Relaxed structures: InGa7As8

In InGa7As8, one Ga atom in 14 (site 2 of 7) was replaced by Si or Ge. All runs used one cell of 32 atoms, in which the atoms and the lattice relaxed.

Si substituting for Ga (site 2 of 7) in InGa7As8 (Pm), 1 in 14, relaxed in r2SCAN:
32
Lattice="7.0208 4.0612 0.012 7.0208 -4.0612 0.012 -4.7031 0 -13.2436" pbc="T T T"
Ga 2.306 -4.046 -13.207
Ga -1.172 -2.031 -13.188
Ga 5.828 -2.031 -13.168
Ga 2.306 -0.015 -13.207
As 5.8 -2.031 -10.685
As 2.334 -0.027 -10.713
As 9.355 0.027 -10.701
As 5.841 2.031 -10.721
Si 3.48 -2.031 -9.924
Ga -0.031 -0.024 -9.908
Ga 6.989 0.024 -9.896
Ga 3.517 2.031 -9.893
As 3.503 -2.031 -7.508
As -0.011 0.003 -7.479
As 7.01 -0.003 -7.467
As 3.498 2.031 -7.435
Ga -2.332 -0.012 -6.662
Ga 4.689 0.012 -6.65
Ga 1.143 2.031 -6.668
Ga 8.15 2.031 -6.682
As 8.087 -2.031 -4.221
As 4.771 -0.006 -4.186
As 11.792 0.006 -4.174
As 8.09 2.031 -4.237
Ga 5.843 -2.031 -3.312
In 2.339 -0.002 -3.297
In 9.359 0.002 -3.285
Ga 5.84 2.031 -3.306
As 5.852 -2.031 -0.824
As 5.853 2.031 -0.787
As 2.343 -0.002 -0.684
As 9.364 0.002 -0.672

Si substituting for Ga (site 2 of 7) in InGa7As8 (Pm), 1 in 14, relaxed in PBEsol:
32
Lattice="7.0111 4.0611 0.0123 7.0111 -4.0611 0.0123 -4.6974 0 -13.1917" pbc="T T T"
Ga 2.302 -4.044 -13.165
Ga 2.302 -0.017 -13.165
Ga -1.171 -2.031 -13.149
Ga 5.816 -2.031 -13.127
As 2.332 -0.024 -10.673
As 9.343 0.024 -10.661
As 5.832 2.031 -10.685
As 5.79 -2.031 -10.644
Si 3.47 -2.031 -9.885
Ga -0.035 -0.027 -9.868
Ga 6.976 0.027 -9.856
Ga 3.514 2.031 -9.853
As 3.5 -2.031 -7.468
As -0.009 0.005 -7.442
As 7.002 -0.005 -7.429
As 3.493 2.031 -7.399
Ga 1.128 -2.031 -6.669
Ga -2.33 -0.013 -6.637
Ga 4.681 0.013 -6.625
Ga 1.142 2.031 -6.641
As 8.078 -2.031 -4.199
As 4.765 -0.007 -4.165
As 11.776 0.007 -4.153
As 8.078 2.031 -4.216
Ga 5.834 -2.031 -3.297
In 2.335 -0.003 -3.285
In 9.346 0.003 -3.273
Ga 5.827 2.031 -3.289
As 5.844 -2.031 -0.819
As 5.846 2.031 -0.778
As 2.34 -0.003 -0.682
As 9.351 0.003 -0.669

Ge substituting for Ga (site 2 of 7) in InGa7As8 (Pm), 1 in 14, relaxed in r2SCAN:
32
Lattice="7.0414 4.0653 0.0081 7.0414 -4.0653 0.0081 -4.7095 0 -13.2574" pbc="T T T"
Ga -1.17 -2.033 -13.198
Ga 2.314 -0.001 -13.237
Ga 9.355 0.001 -13.229
Ga -1.171 2.033 -13.208
As 2.307 0.034 -10.758
As 9.348 -0.034 -10.75
As 5.897 -2.033 -10.733
As 5.863 2.033 -10.732
Ge 3.5 -2.033 -9.951
Ga -0.021 -0.015 -9.923
Ga 7.021 0.015 -9.915
Ga 3.523 2.033 -9.913
As -0.008 0.003 -7.486
As 7.034 -0.003 -7.478
As 3.518 -2.033 -7.44
As 3.511 2.033 -7.444
Ga -2.333 -0.012 -6.655
Ga 1.149 2.033 -6.677
Ga 8.181 2.033 -6.679
Ga 4.708 0.012 -6.647
As 8.111 -2.033 -4.229
As 4.787 -0.002 -4.185
As 11.828 0.002 -4.177
As 8.112 2.033 -4.237
Ga 5.863 -2.033 -3.317
In 2.347 -0.001 -3.299
In 9.389 0.001 -3.291
Ga 5.862 2.033 -3.32
As 5.868 -2.033 -0.822
As 5.87 2.033 -0.827
As 2.348 -0.001 -0.681
As 9.39 0.001 -0.673

Ge substituting for Ga (site 2 of 7) in InGa7As8 (Pm), 1 in 14, relaxed in PBEsol:
32
Lattice="7.0208 4.0616 0.0121 7.0208 -4.0616 0.0121 -4.7034 0 -13.238" pbc="T T T"
Ga -1.173 -2.031 -13.185
Ga 5.84 -2.031 -13.177
Ga 2.299 -0.004 -13.218
Ga 9.32 0.004 -13.206
As 5.862 -2.031 -10.707
As 2.3 0.035 -10.738
As 9.321 -0.035 -10.726
As 5.844 2.031 -10.717
Ge 3.474 -2.031 -9.929
Ga -0.031 -0.019 -9.902
Ga 6.99 0.019 -9.89
Ga 3.517 2.031 -9.889
As -0.008 0.003 -7.47
As 7.012 -0.003 -7.457
As 3.507 -2.031 -7.43
As 3.497 2.031 -7.428
Ga 1.143 2.031 -6.664
Ga 8.152 2.031 -6.665
Ga -2.33 -0.014 -6.647
Ga 4.691 0.014 -6.634
As 8.089 -2.031 -4.216
As 4.77 -0.005 -4.175
As 11.791 0.005 -4.163
As 8.087 2.031 -4.224
Ga 5.843 -2.031 -3.307
In 2.337 -0.002 -3.292
In 9.358 0.002 -3.279
Ga 5.836 2.031 -3.308
As 5.851 -2.031 -0.821
As 5.853 2.031 -0.817
As 2.343 -0.002 -0.682
As 9.364 0.002 -0.67
